Relaxed structures: InAl4N2P3

In InAl4N2P3, a fraction x of the In atoms was replaced by Ga. Every composition used one cell of 20 atoms with 2 of these sites, and the atoms and the lattice relaxed.

InAl4N2P3 (Cm), relaxed in PBEsol (VASP):
{"group": "Cm", "cell": {"a": 6.294, "b": 3.646, "c": 15.113, "beta": 97.9}, "sites": [["Al", "2a", 0.0029, 0, 0.008], ["Al", "2a", 0.2025, 0, 0.6066], ["Al", "2a", 0.2952, 0.5, 0.3874], ["Al", "2a", 0.4093, 0, 0.228], ["In", "2a", 0.0931, 0.5, 0.7781], ["N", "2a", 0.2441, 0, 0.732], ["N", "2a", 0.4516, 0, 0.3543], ["P", "2a", 0.0546, 0, 0.1649], ["P", "2a", 0.1489, 0.5, 0.9468], ["P", "2a", 0.3478, 0.5, 0.5439]]}

InAl4N2P3 (Cm), relaxed in vdW-DF2 (VASP):
{"group": "Cm", "cell": {"a": 6.468, "b": 3.737, "c": 15.372, "beta": 98.04}, "sites": [["Al", "2a", 0.0032, 0, 0.0089], ["Al", "2a", 0.2014, 0, 0.6042], ["Al", "2a", 0.2962, 0.5, 0.389], ["Al", "2a", 0.4088, 0, 0.2262], ["In", "2a", 0.093, 0.5, 0.7793], ["N", "2a", 0.2429, 0, 0.7291], ["N", "2a", 0.4507, 0, 0.3519], ["P", "2a", 0.0552, 0, 0.1658], ["P", "2a", 0.1505, 0.5, 0.9508], ["P", "2a", 0.3481, 0.5, 0.5447]]}

InAl4N2P3 (Cm), relaxed in r2SCAN (VASP):
{"group": "Cm", "cell": {"a": 6.314, "b": 3.649, "c": 15.088, "beta": 97.99}, "sites": [["Al", "2a", 0.0028, 0, 0.0081], ["Al", "2a", 0.202, 0, 0.606], ["Al", "2a", 0.2958, 0.5, 0.3881], ["Al", "2a", 0.4092, 0, 0.2275], ["In", "2a", 0.0928, 0.5, 0.7782], ["N", "2a", 0.2438, 0, 0.7312], ["N", "2a", 0.4513, 0, 0.3536], ["P", "2a", 0.055, 0, 0.1652], ["P", "2a", 0.1492, 0.5, 0.9478], ["P", "2a", 0.3481, 0.5, 0.5444]]}

InGaAl8N4P6 (Cm), relaxed in vdW-DF2 (VASP):
{"group": "Cm", "cell": {"a": 30.275, "b": 3.701, "c": 6.41, "beta": 94.01}, "sites": [["Al", "2a", 0.0021, 0.5, 0.4964], ["Al", "2a", 0.0031, 0, 0.0063], ["Al", "2a", 0.1125, 0, 0.7043], ["Al", "2a", 0.113, 0.5, 0.204], ["Al", "2a", 0.1943, 0, 0.3972], ["Al", "2a", 0.1954, 0.5, 0.8984], ["Al", "2a", 0.3033, 0.5, 0.5954], ["Al", "2a", 0.3046, 0, 0.1062], ["Ga", "2a", 0.3891, 0.5, 0.3013], ["In", "2a", 0.3904, 0, 0.795], ["N", "2a", 0.176, 0, 0.7255], ["N", "2a", 0.1762, 0.5, 0.2245], ["N", "2a", 0.3662, 0.5, 0.6023], ["N", "2a", 0.3677, 0, 0.141], ["P", "2a", 0.0814, 0.5, 0.5258], ["P", "2a", 0.082, 0, 0.0287], ["P", "2a", 0.272, 0, 0.4237], ["P", "2a", 0.2746, 0.5, 0.9243], ["P", "2a", 0.4704, 0.5, 0.3242], ["P", "2a", 0.4755, 0, 0.8255]]}

InGaAl8N4P6 (Cm), relaxed in r2SCAN (VASP):
{"group": "Cm", "cell": {"a": 29.737, "b": 3.609, "c": 6.251, "beta": 94.0}, "sites": [["Al", "2a", 0.0018, 0.5, 0.4949], ["Al", "2a", 0.0028, 0, 0.0071], ["Al", "2a", 0.1132, 0, 0.7044], ["Al", "2a", 0.1136, 0.5, 0.2038], ["Al", "2a", 0.1937, 0, 0.3967], ["Al", "2a", 0.1951, 0.5, 0.8983], ["Al", "2a", 0.3041, 0.5, 0.5951], ["Al", "2a", 0.3055, 0, 0.1077], ["Ga", "2a", 0.3885, 0.5, 0.3012], ["In", "2a", 0.3898, 0, 0.7953], ["N", "2a", 0.1769, 0, 0.726], ["N", "2a", 0.1771, 0.5, 0.2242], ["N", "2a", 0.3672, 0.5, 0.6019], ["N", "2a", 0.3689, 0, 0.1431], ["P", "2a", 0.0811, 0.5, 0.5253], ["P", "2a", 0.0816, 0, 0.0283], ["P", "2a", 0.2716, 0, 0.4239], ["P", "2a", 0.2747, 0.5, 0.9246], ["P", "2a", 0.4685, 0.5, 0.3235], ["P", "2a", 0.4741, 0, 0.8246]]}

GaAl4N2P3 (Cm), relaxed in PBEsol (VASP):
{"group": "Cm", "cell": {"a": 6.164, "b": 3.572, "c": 14.937, "beta": 97.82}, "sites": [["Al", "2a", 0.001, 0, 0.0017], ["Al", "2a", 0.2051, 0, 0.6139], ["Al", "2a", 0.2958, 0.5, 0.3888], ["Al", "2a", 0.4088, 0, 0.2266], ["Ga", "2a", 0.093, 0.5, 0.7791], ["N", "2a", 0.2473, 0, 0.7413], ["N", "2a", 0.4516, 0, 0.3546], ["P", "2a", 0.0529, 0, 0.1601], ["P", "2a", 0.1457, 0.5, 0.9369], ["P", "2a", 0.3488, 0.5, 0.547]]}

GaAl4N2P3 (Cm), relaxed in vdW-DF2 (VASP):
{"group": "Cm", "cell": {"a": 6.35, "b": 3.675, "c": 15.135, "beta": 98.0}, "sites": [["Al", "2a", 0.0009, 0, 0.0022], ["Al", "2a", 0.2039, 0, 0.6111], ["Al", "2a", 0.2963, 0.5, 0.3902], ["Al", "2a", 0.4086, 0, 0.2244], ["Ga", "2a", 0.0932, 0.5, 0.7807], ["N", "2a", 0.2461, 0, 0.7384], ["N", "2a", 0.4513, 0, 0.3523], ["P", "2a", 0.0538, 0, 0.1612], ["P", "2a", 0.147, 0.5, 0.9413], ["P", "2a", 0.3491, 0.5, 0.5482]]}

GaAl4N2P3 (Cm), relaxed in r2SCAN (VASP):
{"group": "Cm", "cell": {"a": 6.181, "b": 3.579, "c": 14.895, "beta": 97.9}, "sites": [["Al", "2a", 0.0008, 0, 0.0016], ["Al", "2a", 0.205, 0, 0.6132], ["Al", "2a", 0.2957, 0.5, 0.3893], ["Al", "2a", 0.4083, 0, 0.226], ["Ga", "2a", 0.0939, 0.5, 0.7795], ["N", "2a", 0.2475, 0, 0.7407], ["N", "2a", 0.4511, 0, 0.354], ["P", "2a", 0.0528, 0, 0.1603], ["P", "2a", 0.1459, 0.5, 0.9378], ["P", "2a", 0.349, 0.5, 0.5476]]}
